Relaxed structures: Na2Li2MoO4

In Na2Li2MoO4, every Na atom was replaced by K, Cu or Ag. Each began in the structure of Na2Li2MoO4, and the atoms and the lattice relaxed within its symmetry.

Na2Li2MoO4 (C2/m), spin-polarized, relaxed in PBEsol:
{"group": "C2/m", "cell": {"a": 10.713, "b": 3.191, "c": 7.608, "beta": 127.84}, "sites": [["Li", "4i", 0.154, 0.5, 0.3779], ["Mo", "2a", 0, 0, 0], ["Na", "4i", 0.1738, 0, 0.7864], ["O", "4i", 0.0618, 0.5, 0.8918], ["O", "4i", 0.2127, 0, 0.301]]}

Cu2Li2MoO4 (C2/m), unstable to distortion according to a learned potential, relaxed in r2SCAN:
{"group": "C2/m", "cell": {"a": 11.01, "b": 2.776, "c": 6.785, "beta": 120.51}, "sites": [["Cu", "4i", 0.1855, 0, 0.7978], ["Li", "4i", 0.1442, 0.5, 0.4148], ["Mo", "2a", 0, 0, 0], ["O", "4i", 0.0476, 0.5, 0.8133], ["O", "4i", 0.198, 0, 0.2678]]}

Ag2Li2MoO4 (C2/m), unstable to distortion according to a learned potential, relaxed in r2SCAN:
{"group": "C2/m", "cell": {"a": 12.078, "b": 2.9, "c": 8.589, "beta": 133.51}, "sites": [["Ag", "4i", 0.0793, 0.5, 0.4455], ["Li", "4i", 0.2341, 0, 0.8595], ["Mo", "2a", 0, 0, 0], ["O", "4i", 0.1299, 0, 0.9566], ["O", "4i", 0.1303, 0.5, 0.2242]]}

Ag2Li2MoO4 (C2/m), held on the lattice of Na2Li2MoO4, spin-polarized, relaxed in PBEsol:
{"group": "C2/m", "cell": {"a": 10.713, "b": 3.19, "c": 7.607, "beta": 127.81}, "sites": [["Ag", "4i", 0.1306, 0, 0.7081], ["Li", "4i", 0.1276, 0.5, 0.3993], ["Mo", "2a", 0, 0, 0], ["O", "4i", 0.0917, 0.5, 0.9491], ["O", "4i", 0.1723, 0, 0.3003]]}

Ag2Li2MoO4 (C2/m), held on the lattice of Na2Li2MoO4, spin-polarized, relaxed in r2SCAN:
{"group": "C2/m", "cell": {"a": 10.706, "b": 3.195, "c": 7.626, "beta": 127.92}, "sites": [["Ag", "4i", 0.1318, 0, 0.7116], ["Li", "4i", 0.1293, 0.5, 0.3931], ["Mo", "2a", 0, 0, 0], ["O", "4i", 0.0862, 0.5, 0.9356], ["O", "4i", 0.1777, 0, 0.2994]]}
